Relaxed structures: In2Al4P5Sb

One point defect at a time was put into In2Al4P5Sb: Al vacancy (site 2 of 4); P-on-Al antisite (site 4 of 4); H interstitial. The perfect cell has 36 atoms. Its lattice was held, and the atoms relaxed.

In2Al4P5Sb (Cm), relaxed in r2SCAN (VASP):
{"group": "Cm", "cell": {"a": 13.349, "b": 4.031, "c": 11.452, "beta": 114.76}, "sites": [["Al", "2a", 0.0023, 0, 0.0095], ["Al", "2a", 0.1678, 0.5, 0.3207], ["Al", "2a", 0.178, 0.5, 0.8622], ["Al", "2a", 0.3315, 0, 0.1594], ["In", "2a", 0.3195, 0, 0.6736], ["In", "2a", 0.4971, 0.5, 0.4716], ["P", "2a", 0.1652, 0, 0.9687], ["P", "2a", 0.1726, 0, 0.4373], ["P", "2a", 0.3223, 0.5, 0.2667], ["P", "2a", 0.3342, 0.5, 0.8175], ["P", "2a", 0.499, 0, 0.1258], ["Sb", "2a", 0.0105, 0.5, 0.6371]]}

In2Al4P5Sb (Cm), relaxed in PBEsol (VASP):
{"group": "Cm", "cell": {"a": 13.324, "b": 4.028, "c": 11.407, "beta": 114.77}, "sites": [["Al", "2a", 0.0024, 0, 0.0096], ["Al", "2a", 0.1678, 0.5, 0.3213], ["Al", "2a", 0.1782, 0.5, 0.8623], ["Al", "2a", 0.3317, 0, 0.1594], ["In", "2a", 0.3194, 0, 0.6736], ["In", "2a", 0.497, 0.5, 0.4712], ["P", "2a", 0.165, 0, 0.9685], ["P", "2a", 0.1727, 0, 0.4382], ["P", "2a", 0.3222, 0.5, 0.2666], ["P", "2a", 0.3343, 0.5, 0.8167], ["P", "2a", 0.4991, 0, 0.1259], ["Sb", "2a", 0.0102, 0.5, 0.6367]]}

A neutral Al vacancy (site 2 of 4) in In2Al4P5Sb (Cm), 36-atom cell, spin-polarized, relaxed in r2SCAN (VASP):
35
Lattice="-6.6744 -6.0465 -0.0184 -6.6744 6.0465 -0.0184 4.8255 0 -10.3854" pbc="T T T"
P -4.204 -2.015 -10.184
P 2.473 0.03 -10.017
P -4.201 1.985 -10.036
Al 1.812 -2.015 -8.958
Al -4.923 -0.057 -9.029
Al 1.751 2.073 -9.01
P -7.221 0.011 -8.554
P -0.481 -2.015 -8.539
P -0.546 2.005 -8.536
In -7.677 -2.015 -7.076
In -0.918 -0.011 -6.988
In -7.592 2.027 -7.007
Sb -3.69 -3.593 -6.694
Sb -3.69 -0.438 -6.694
Sb -3.732 4.031 -6.598
In -4.449 -5.912 -4.905
In -4.449 1.881 -4.905
P -6.967 -2.015 -4.589
P -0.209 0.001 -4.564
P -6.884 2.015 -4.582
In -4.495 -2.015 -4.406
Al -7.389 0.044 -3.427
Al -0.715 1.971 -3.409
P -9.705 0.056 -2.832
P -3.031 1.959 -2.814
P -2.802 -2.015 -2.656
Al -3.649 4.031 -1.77
Al -3.654 -3.975 -1.643
Al -3.654 -0.056 -1.643
P -6.07 -4.025 -1.371
P -6.07 -0.006 -1.371
P -5.962 4.031 -1.153
Al -6.638 -2.015 -0.158
Al -6.685 1.971 -0.155
Al -0.011 0.045 -0.137

A neutral Al vacancy (site 2 of 4) in In2Al4P5Sb (Cm), 36-atom cell, spin-polarized, relaxed in PBEsol (VASP):
35
Lattice="-6.6622 -6.0418 -0.0209 -6.6622 6.0418 -0.0209 4.8125 0 -10.3425" pbc="T T T"
P -4.201 -2.014 -10.142
P 2.481 0.026 -9.976
P -4.181 1.987 -9.997
Al -4.921 -0.051 -8.996
Al 1.741 2.065 -8.975
Al 1.81 -2.014 -8.918
P -0.49 -2.014 -8.484
P -7.221 0.02 -8.517
P -0.559 1.994 -8.497
In -7.66 -2.014 -7.067
In -7.582 2.025 -6.964
In -0.92 -0.011 -6.943
Sb -3.692 -3.599 -6.653
Sb -3.692 -0.429 -6.653
Sb -3.727 4.028 -6.552
In -4.454 -5.894 -4.873
In -4.454 1.866 -4.873
P -6.96 -2.014 -4.588
P -0.232 -0.058 -4.507
P -6.894 2.072 -4.528
In -4.491 -2.014 -4.362
Al -7.369 0.051 -3.418
Al -0.707 1.963 -3.397
P -9.685 0.051 -2.816
P -3.023 1.963 -2.795
P -2.718 -2.014 -2.679
Al -3.698 4.028 -1.755
Al -3.631 -3.963 -1.646
Al -3.631 -0.065 -1.646
P -6.045 -4.017 -1.37
P -6.045 -0.011 -1.37
P -6.027 4.028 -1.295
Al -6.625 -2.014 -0.156
Al 0.011 0.006 -0.169
Al -6.651 2.007 -0.19

A neutral P-on-Al antisite (site 4 of 4) in In2Al4P5Sb (Cm), 36-atom cell, relaxed in r2SCAN (VASP):
36
Lattice="-6.6744 -6.0465 -0.0184 -6.6744 6.0465 -0.0184 4.8255 0 -10.3854" pbc="T T T"
P -4.238 -2.035 -10.061
P 2.562 0 -10.111
P -4.238 2.035 -10.061
Al 1.756 -2.01 -8.971
Al -4.894 0 -8.977
Al 1.756 2.01 -8.971
P -0.539 -1.996 -8.522
P -7.183 0 -8.5
P -0.539 1.996 -8.522
In -7.681 -2.036 -7.033
In -1.025 0 -7.016
In -7.681 2.036 -7.033
Sb -3.74 -4.008 -6.634
Sb -3.739 0 -6.637
Sb -3.74 4.008 -6.634
In -4.355 -1.976 -4.874
In 2.293 0 -4.936
In -4.355 1.976 -4.874
P -6.871 -2.003 -4.572
P -0.198 0 -4.573
P -6.871 2.003 -4.572
Al -7.293 -4.033 -3.371
Al -7.293 4.033 -3.371
Al -7.458 0 -3.35
P -2.915 -1.963 -2.757
P -9.768 0 -2.828
P -2.915 1.963 -2.757
Al -10.322 -2.038 -1.668
Al -10.322 2.038 -1.668
P -3.506 0 -1.626
P -6.034 -4.004 -1.322
P -6.338 0 -1.311
P -6.034 4.004 -1.322
Al -13.242 0 -0.153
Al -6.715 -1.988 -0.128
Al -6.715 1.988 -0.128

A neutral P-on-Al antisite (site 4 of 4) in In2Al4P5Sb (Cm), 36-atom cell, relaxed in PBEsol (VASP):
36
Lattice="-6.6622 -6.0418 -0.0209 -6.6622 6.0418 -0.0209 4.8125 0 -10.3425" pbc="T T T"
P 2.462 0 -10.114
P -4.22 -2.016 -10.024
P -4.22 2.016 -10.024
Al 1.74 -2.012 -8.96
Al 1.74 2.012 -8.96
Al -4.902 0 -8.937
P -0.545 -2.01 -8.454
P -7.204 0 -8.481
P -0.545 2.01 -8.454
In -7.673 -2.014 -6.992
In -1.026 0 -6.975
In -7.673 2.014 -6.992
Sb -3.74 -4.022 -6.629
Sb -3.739 0 -6.597
Sb -3.74 4.022 -6.629
In -4.326 -2.006 -4.865
In -11.032 0 -4.947
In -4.326 2.006 -4.865
P -6.835 -2.001 -4.559
P -6.835 2.001 -4.559
P -0.201 0 -4.541
Al -7.296 -4.017 -3.353
Al -7.296 4.017 -3.353
Al -7.388 0 -3.336
P -9.708 0 -2.818
P -2.931 -2.034 -2.747
P -2.931 2.034 -2.747
Al -10.301 -2.006 -1.671
P -3.589 0 -1.701
Al -10.301 2.006 -1.671
P -6.026 -4.01 -1.313
P -6.198 0 -1.281
P -6.026 4.01 -1.313
Al -6.679 -2.005 -0.106
Al 0.045 0 -0.13
Al -6.679 2.005 -0.106

A neutral H interstitial in In2Al4P5Sb (Cm), 36-atom cell, relaxed in r2SCAN (VASP):
37
Lattice="-6.6744 -6.0465 -0.0184 -6.6744 6.0465 -0.0184 4.8255 0 -10.3854" pbc="T T T"
P -4.288 -2.084 -10.13
P -4.274 1.956 -10.081
P 2.396 -0.04 -10.041
Al -5 -0.079 -9.08
Al 1.714 -2.076 -8.99
Al 1.698 1.981 -8.969
P -0.578 -2.095 -8.544
P -7.281 -0.066 -8.541
P -0.606 1.959 -8.515
In -7.778 1.955 -7.068
In -7.744 -2.079 -7.038
In -0.981 -0.086 -7.045
Sb -3.749 -0.186 -6.77
Sb -3.806 4.12 -6.656
Sb -3.83 -3.883 -6.633
H -3.837 1.521 -6.437
In -4.421 -5.939 -4.915
In -4.491 -1.935 -4.776
In -4.544 2.373 -4.682
P -6.987 -2.059 -4.563
P -0.257 -0.05 -4.566
P -6.996 1.945 -4.594
Al -0.753 -2.062 -3.352
Al -0.747 1.951 -3.351
Al -7.456 -0.054 -3.342
P -9.77 -0.04 -2.798
P -3.057 1.929 -2.754
P -3.063 -2.06 -2.736
Al -10.407 1.959 -1.675
Al -3.741 3.976 -1.696
Al -3.733 -0.061 -1.633
P -6.13 -4.09 -1.336
P -6.132 -0.055 -1.331
P -6.134 3.968 -1.339
Al -6.739 -2.075 -0.146
Al -0.069 -0.062 -0.12
Al -6.738 1.96 -0.132

A neutral H interstitial in In2Al4P5Sb (Cm), 36-atom cell, relaxed in PBEsol (VASP):
37
Lattice="-6.6622 -6.0418 -0.0209 -6.6622 6.0418 -0.0209 4.8125 0 -10.3425" pbc="T T T"
P -4.287 -2.087 -10.088
P 2.39 -0.038 -9.984
P -4.266 1.953 -10.031
Al -5.009 -0.083 -9.049
Al 1.708 -2.076 -8.946
Al 1.68 1.98 -8.927
P -0.587 -2.099 -8.51
P -7.288 -0.069 -8.498
P -0.623 1.957 -8.471
In -7.754 -2.08 -7.011
In -0.954 -0.095 -7.017
In -7.776 1.956 -7.045
Sb -3.726 -0.19 -6.748
Sb -3.833 -3.851 -6.594
Sb -3.825 4.127 -6.599
H -3.743 1.57 -6.524
In -4.415 -5.905 -4.88
In -4.495 -1.911 -4.728
In -4.518 2.251 -4.72
P -6.986 -2.052 -4.557
P -6.985 1.94 -4.59
P -0.256 -0.048 -4.55
Al -0.744 -2.063 -3.345
Al -7.447 -0.051 -3.332
Al -0.744 1.954 -3.341
P -9.756 -0.038 -2.777
P -3.049 -2.058 -2.712
P -3.056 1.93 -2.747
Al -10.393 1.959 -1.661
Al -3.743 3.971 -1.691
Al -3.727 -0.057 -1.617
P -6.122 -4.085 -1.331
P -6.12 -0.058 -1.328
P -6.126 3.963 -1.333
Al -6.733 -2.073 -0.152
Al -0.07 -0.06 -0.124
Al -6.726 1.952 -0.14
